Relaxed structures: MnRuSe2

Sheets with different numbers of (001) layers were taken from layered MnRuSe2, stacked as in the bulk. Each sheet stands free in vacuum, and its atoms and in-plane lattice relaxed.

MnRuSe2 (P-4m2), spin-polarized, relaxed in rVV10:
{"group": "P-4m2", "cell": {"a": 3.823, "c": 5.675}, "sites": [["Mn", "1a", 0, 0, 0], ["Ru", "1b", 0.5, 0.5, 0], ["Se", "2g", 0, 0.5, 0.2751]]}

A sheet of MnRuSe2 (P-4m2), 1 layer, spin-polarized, relaxed in rVV10:
4
Lattice="3.8104 0 0 0 3.8104 0 0 0 16.1223" pbc="T T F"
Se 1.905 0 6.492
Mn 0 0 8.061
Ru 1.905 1.905 8.061
Se 0 1.905 9.63

A sheet of MnRuSe2 (P-4m2), 2 layers, spin-polarized, relaxed in rVV10:
8
Lattice="3.8111 0 0 0 3.8111 0 0 0 21.7999" pbc="T T F"
Se 1.906 0 6.473
Mn 0 0 8.041
Ru 1.906 1.906 8.042
Se 0 1.906 9.613
Se 1.906 0 12.187
Mn 0 0 13.759
Ru 1.906 1.906 13.758
Se 0 1.906 15.327

A sheet of MnRuSe2 (P-4m2), 3 layers, spin-polarized, relaxed in rVV10:
12
Lattice="3.8131 0 0 0 3.8131 0 0 0 27.4775" pbc="T T F"
Se 1.907 0 6.468
Mn 0 0 8.034
Ru 1.907 1.907 8.035
Se 0 1.907 9.604
Se 1.907 0 12.17
Mn 0 0 13.739
Ru 1.907 1.907 13.739
Se 0 1.907 15.307
Se 1.907 0 17.873
Mn 0 0 19.443
Ru 1.907 1.907 19.442
Se 0 1.907 21.009

A sheet of MnRuSe2 (P-4m2), 4 layers, spin-polarized, relaxed in rVV10:
16
Lattice="3.8137 0 0 0 3.8137 0 0 0 33.155" pbc="T T F"
Se 1.907 0 6.461
Mn 0 0 8.026
Ru 1.907 1.907 8.028
Se 0 1.907 9.596
Se 1.907 0 12.164
Mn 0 0 13.732
Ru 1.907 1.907 13.732
Se 0 1.907 15.3
Se 1.907 0 17.855
Mn 0 0 19.423
Ru 1.907 1.907 19.423
Se 0 1.907 20.991
Se 1.907 0 23.559
Mn 0 0 25.129
Ru 1.907 1.907 25.128
Se 0 1.907 26.694
